Relaxed structures: Ba3Mg2Zn

In Ba3Mg2Zn, one Zn atom in 4 was replaced by Ga or Cd. All runs used one cell of 24 atoms, in which the atoms and the lattice relaxed.

Ba3Mg2Zn (P4/mmm), relaxed in r2SCAN:
{"group": "P4/mmm", "cell": {"a": 4.193, "c": 13.299}, "sites": [["Ba", "1a", 0, 0, 0], ["Ba", "2g", 0, 0, 0.352], ["Mg", "2h", 0.5, 0.5, 0.1732], ["Zn", "1d", 0.5, 0.5, 0.5]]}

Ba3Mg2Zn (P4/mmm), relaxed in PBEsol:
{"group": "P4/mmm", "cell": {"a": 4.097, "c": 13.016}, "sites": [["Ba", "1a", 0, 0, 0], ["Ba", "2g", 0, 0, 0.3524], ["Mg", "2h", 0.5, 0.5, 0.1734], ["Zn", "1d", 0.5, 0.5, 0.5]]}

Ba3Mg2Zn (P4/mmm), relaxed in r2SCAN+D3(BJ)-ATM:
{"group": "P4/mmm", "cell": {"a": 4.162, "c": 13.198}, "sites": [["Ba", "1a", 0, 0, 0], ["Ba", "2g", 0, 0, 0.3522], ["Mg", "2h", 0.5, 0.5, 0.1734], ["Zn", "1d", 0.5, 0.5, 0.5]]}

Ba3Mg2Zn (P4/mmm), relaxed in HSE06:
{"group": "P4/mmm", "cell": {"a": 4.22, "c": 13.33}, "sites": [["Ba", "1a", 0, 0, 0], ["Ba", "2g", 0, 0, 0.3489], ["Mg", "2h", 0.5, 0.5, 0.1716], ["Zn", "1d", 0.5, 0.5, 0.5]]}

Ga substituting for Zn in Ba3Mg2Zn (P4/mmm), 1 in 4, relaxed in r2SCAN:
{"group": "I4/mmm", "cell": {"a": 8.383, "c": 26.612}, "sites": [["Ba", "8f", 0.25, 0.25, 0.25], ["Ba", "16m", 0.2483, 0.2483, 0.4268], ["Ga", "2b", 0, 0, 0.5], ["Mg", "4e", 0, 0, 0.1634], ["Mg", "4e", 0, 0, 0.3365], ["Mg", "8g", 0, 0.5, 0.1634], ["Zn", "2a", 0, 0, 0], ["Zn", "4c", 0, 0.5, 0]]}

Ga substituting for Zn in Ba3Mg2Zn (P4/mmm), 1 in 4, relaxed in PBEsol:
{"group": "I4/mmm", "cell": {"a": 8.193, "c": 26.036}, "sites": [["Ba", "8f", 0.25, 0.25, 0.25], ["Ba", "16m", 0.2488, 0.2488, 0.4268], ["Ga", "2b", 0, 0, 0.5], ["Mg", "4e", 0, 0, 0.1634], ["Mg", "4e", 0, 0, 0.3368], ["Mg", "8g", 0, 0.5, 0.1633], ["Zn", "2a", 0, 0, 0], ["Zn", "4c", 0, 0.5, 0]]}

Ga substituting for Zn in Ba3Mg2Zn (P4/mmm), 1 in 4, relaxed in r2SCAN+D3(BJ)-ATM:
{"group": "I4/mmm", "cell": {"a": 8.32, "c": 26.426}, "sites": [["Ba", "8f", 0.25, 0.25, 0.25], ["Ba", "16m", 0.2485, 0.2485, 0.4268], ["Ga", "2b", 0, 0, 0.5], ["Mg", "4e", 0, 0, 0.1633], ["Mg", "4e", 0, 0, 0.3366], ["Mg", "8g", 0, 0.5, 0.1632], ["Zn", "2a", 0, 0, 0], ["Zn", "4c", 0, 0.5, 0]]}

Ga substituting for Zn in Ba3Mg2Zn (P4/mmm), 1 in 4, relaxed in HSE06:
{"group": "I4/mmm", "cell": {"a": 8.444, "c": 26.571}, "sites": [["Ba", "8f", 0.25, 0.25, 0.25], ["Ba", "16m", 0.2472, 0.2472, 0.4255], ["Ga", "2b", 0, 0, 0.5], ["Mg", "4e", 0, 0, 0.1639], ["Mg", "4e", 0, 0, 0.3356], ["Mg", "8g", 0, 0.5, 0.1639], ["Zn", "2a", 0, 0, 0], ["Zn", "4c", 0, 0.5, 0]]}

Cd substituting for Zn in Ba3Mg2Zn (P4/mmm), 1 in 4, relaxed in r2SCAN:
{"group": "I4/mmm", "cell": {"a": 8.433, "c": 26.571}, "sites": [["Ba", "8f", 0.25, 0.25, 0.25], ["Ba", "16m", 0.2465, 0.2465, 0.075], ["Cd", "2b", 0, 0, 0.5], ["Mg", "4e", 0, 0, 0.1647], ["Mg", "4e", 0, 0, 0.3371], ["Mg", "8g", 0, 0.5, 0.164], ["Zn", "2a", 0, 0, 0], ["Zn", "4c", 0, 0.5, 0]]}

Cd substituting for Zn in Ba3Mg2Zn (P4/mmm), 1 in 4, relaxed in PBEsol:
{"group": "I4/mmm", "cell": {"a": 8.249, "c": 25.958}, "sites": [["Ba", "8f", 0.25, 0.25, 0.25], ["Ba", "16m", 0.2463, 0.2463, 0.0749], ["Cd", "2b", 0, 0, 0.5], ["Mg", "4e", 0, 0, 0.1647], ["Mg", "4e", 0, 0, 0.3373], ["Mg", "8g", 0, 0.5, 0.1639], ["Zn", "2a", 0, 0, 0], ["Zn", "4c", 0, 0.5, 0]]}

Cd substituting for Zn in Ba3Mg2Zn (P4/mmm), 1 in 4, relaxed in r2SCAN+D3(BJ)-ATM:
{"group": "I4/mmm", "cell": {"a": 8.374, "c": 26.353}, "sites": [["Ba", "8f", 0.25, 0.25, 0.25], ["Ba", "16m", 0.2464, 0.2464, 0.075], ["Cd", "2b", 0, 0, 0.5], ["Mg", "4e", 0, 0, 0.1647], ["Mg", "4e", 0, 0, 0.3372], ["Mg", "8g", 0, 0.5, 0.1639], ["Zn", "2a", 0, 0, 0], ["Zn", "4c", 0, 0.5, 0]]}

Cd substituting for Zn in Ba3Mg2Zn (P4/mmm), 1 in 4, relaxed in HSE06:
{"group": "I4/mmm", "cell": {"a": 8.481, "c": 26.643}, "sites": [["Ba", "8f", 0.25, 0.25, 0.25], ["Ba", "16m", 0.2471, 0.2471, 0.0765], ["Cd", "2b", 0, 0, 0.5], ["Mg", "4e", 0, 0, 0.1653], ["Mg", "4e", 0, 0, 0.3362], ["Mg", "8g", 0, 0.5, 0.1647], ["Zn", "2a", 0, 0, 0], ["Zn", "4c", 0, 0.5, 0]]}
